Relaxed structures: WMoTe4

In WMoTe4, one Mo atom in 6 was replaced by Sc or V. All runs used one cell of 36 atoms, in which the atoms and the lattice relaxed.

V substituting for Mo in WMoTe4 (P-3m1), 1 in 6, spin-polarized, relaxed in rev-vdW-DF2 (VASP):
{"group": "P31m", "cell": {"a": 6.134, "c": 27.991}, "sites": [["Mo", "2b", "1/3", "2/3", 0.3753], ["Mo", "3c", 0, 0.3339, 0.6236], ["Te", "1a", 0, 0, 0.0612], ["Te", "1a", 0, 0, 0.1909], ["Te", "1a", 0, 0, 0.5591], ["Te", "1a", 0, 0, 0.6883], ["Te", "2b", "1/3", "2/3", 0.061], ["Te", "2b", "1/3", "2/3", 0.1912], ["Te", "2b", "1/3", "2/3", 0.5588], ["Te", "2b", "1/3", "2/3", 0.6885], ["Te", "3c", 0, 0.3286, 0.439], ["Te", "3c", 0, 0.3287, 0.3113], ["Te", "3c", 0, 0.3333, 0.9401], ["Te", "3c", 0, 0.3333, 0.81], ["V", "1a", 0, 0, 0.3753], ["W", "1a", 0, 0, 0.8751], ["W", "2b", "1/3", "2/3", 0.8751], ["W", "3c", 0, 0.334, 0.1261]]}
